Relaxed structures: Ca2Ru2Zn

In Ca2Ru2Zn, every Ru atom was replaced by Cu, Rh or Pt. Each began in the structure of Ca2Ru2Zn, and the atoms and the lattice relaxed within its symmetry.

Ca2Ru2Zn (Immm), relaxed in r2SCAN (our DFT code):
{"group": "Immm", "cell": {"a": 4.528, "b": 4.876, "c": 9.323}, "sites": [["Ca", "4i", 0, 0, 0.3044], ["Ru", "4g", 0, 0.2585, 0], ["Zn", "2b", 0, 0.5, 0.5]]}

Ca2Ru2Zn (Immm), relaxed in PBEsol (our DFT code):
{"group": "Immm", "cell": {"a": 4.484, "b": 4.872, "c": 9.193}, "sites": [["Ca", "4i", 0, 0, 0.3038], ["Ru", "4g", 0, 0.2585, 0], ["Zn", "2b", 0, 0.5, 0.5]]}

Ca2Ru2Zn (Immm), relaxed in HSE06 (our DFT code):
{"group": "Immm", "cell": {"a": 4.577, "b": 4.844, "c": 9.377}, "sites": [["Ca", "4i", 0, 0, 0.3046], ["Ru", "4g", 0, 0.2587, 0], ["Zn", "2b", 0, 0.5, 0.5]]}

Ca2Ru2Zn (Immm), relaxed in rev-vdW-DF2 (CP2K):
{"group": "Immm", "cell": {"a": 4.533, "b": 4.943, "c": 9.21}, "sites": [["Ca", "4i", 0, 0, 0.3042], ["Ru", "4g", 0, 0.2585, 0], ["Zn", "2b", 0, 0.5, 0.5]]}

Ca2Cu2Zn (Immm), relaxed in PBEsol (our DFT code):
{"group": "Immm", "cell": {"a": 4.231, "b": 5.306, "c": 8.931}, "sites": [["Ca", "4i", 0, 0, 0.3053], ["Cu", "4g", 0, 0.2525, 0], ["Zn", "2b", 0, 0.5, 0.5]]}

Ca2Cu2Zn (Immm), relaxed in HSE06 (our DFT code):
{"group": "Immm", "cell": {"a": 4.265, "b": 5.622, "c": 9.086}, "sites": [["Ca", "4i", 0, 0, 0.3037], ["Cu", "4g", 0, 0.254, 0], ["Zn", "2b", 0, 0.5, 0.5]]}

Ca2Rh2Zn (Immm), relaxed in PBEsol (our DFT code):
{"group": "Immm", "cell": {"a": 4.077, "b": 5.602, "c": 8.587}, "sites": [["Ca", "4i", 0, 0, 0.297], ["Rh", "4g", 0, 0.2648, 0], ["Zn", "2b", 0, 0.5, 0.5]]}

Ca2Rh2Zn (Immm), relaxed in HSE06 (our DFT code):
{"group": "Immm", "cell": {"a": 4.001, "b": 5.843, "c": 8.655}, "sites": [["Ca", "4i", 0, 0, 0.2957], ["Rh", "4g", 0, 0.2653, 0], ["Zn", "2b", 0, 0.5, 0.5]]}

Ca2Pt2Zn (Immm), relaxed in rev-vdW-DF2 (CP2K):
{"group": "Immm", "cell": {"a": 4.265, "b": 5.714, "c": 8.678}, "sites": [["Ca", "4i", 0, 0, 0.3013], ["Pt", "4g", 0, 0.2609, 0], ["Zn", "2b", 0, 0.5, 0.5]]}

Ca2Cu2Zn (Immm), held on the lattice of Ca2Ru2Zn, relaxed in r2SCAN (our DFT code):
{"group": "Immm", "cell": {"a": 4.529, "b": 4.876, "c": 9.323}, "sites": [["Ca", "4i", 0, 0, 0.3067], ["Cu", "4g", 0, 0.2492, 0], ["Zn", "2b", 0, 0.5, 0.5]]}

Ca2Cu2Zn (Immm), held on the lattice of Ca2Ru2Zn, relaxed in PBEsol (our DFT code):
{"group": "Immm", "cell": {"a": 4.484, "b": 4.872, "c": 9.193}, "sites": [["Ca", "4i", 0, 0, 0.3063], ["Cu", "4g", 0, 0.2502, 0], ["Zn", "2b", 0, 0.5, 0.5]]}

Ca2Cu2Zn (Immm), held on the lattice of Ca2Ru2Zn, relaxed in HSE06 (our DFT code):
{"group": "Immm", "cell": {"a": 4.577, "b": 4.844, "c": 9.377}, "sites": [["Ca", "4i", 0, 0, 0.3049], ["Cu", "4g", 0, 0.2498, 0], ["Zn", "2b", 0, 0.5, 0.5]]}
